Computed properties of YInTi2O7 (Imma)

YInTi2O7 was built from Y2Ir2O7 (Fd-3m) by replacing 50% of the Y by In in an ordered pattern, then replacing Ir by Ru, then replacing Ru by Ti.

How was it computed?
Our DFT code relaxed the cell in r2SCAN, with our DFT code's soft PAW datasets, plane waves to 500 eV, Gaussian smearing of 0.1 eV. That geometry also served for G0W0@HSE06 (VASP). A copy was also relaxed with PBEsol (our DFT code).

Computing times, on virtual CPUs of a shared AMD EPYC server
Method | k-points | One run
r2SCAN (our DFT code) | 6×6×6 | 2.5 min on 1 CPU
r2SCAN (VASP) | 6×6×6 | not given
PBEsol (our DFT code) | 6×6×6 | 95 s on 1 CPU
r2SCAN-L (VASP) | 6×6×6 | not given
r2SCAN+rVV10 (our DFT code) | 6×6×6 | 76 s on 1 CPU
HSEsol (VASP) | 3×3×3 | not given
HSE06 (our DFT code) | 6×6×6 | 60 s on 12 CPUs
G0W0@HSE06 (VASP) | 2×2×2 | not given
evGW0@r2SCAN (VASP) | 2×2×2 | not given
One run is the wall time to compute the 22-atom cell from scratch, at fixed geometry with those k-points, plus any analysis of its bands, orbitals and charges, which differs between methods.

A machine-learned potential finds that this structure, once disturbed, distorts and gains at least 18 meV per atom. The G0W0@HSE06 gap is rough, as its basis and k-mesh aren't fully converged.

What does the calculation predict?
Band gap (eV): r2SCAN gives 1.95, G0W0@HSE06 gives 3.11, PBEsol gives 1.37
Formation energy (eV/atom): r2SCAN gives −3.103, PBEsol gives −2.885
Volume per atom (Å³): r2SCAN gives 11.45, PBEsol gives 11.35
Bulk modulus (GPa): PBEsol gives 195

In r2SCAN the gap is indirect; the valence edge is mainly O p; the conduction edge is mainly In s and Ti d. The self-consistent evGW0@r2SCAN in the program VASP gives a band gap of 2.80 eV.

What is known of its stability?
At 0 K, PBEsol finds it unstable, with imaginary vibration at the zone centre (down to 133i cm⁻¹).

Where are the atoms?
The crystal is orthorhombic, Imma (No. 74), with a = 7.009 Å, b = 7.179 Å, c = 10.011 Å. Its sites are O 4e (0, 1/4, 0.6360), 16j (0.206, 0.046, 0.1252), 4e (0, 3/4, 0.0802), 4e (0, 1/4, 0.3346); In 4d (1/4, 1/4, 3/4); Y 4b (0, 0, 1/2); Ti 4c (1/4, 1/4, 1/4), 4a (0, 0, 0).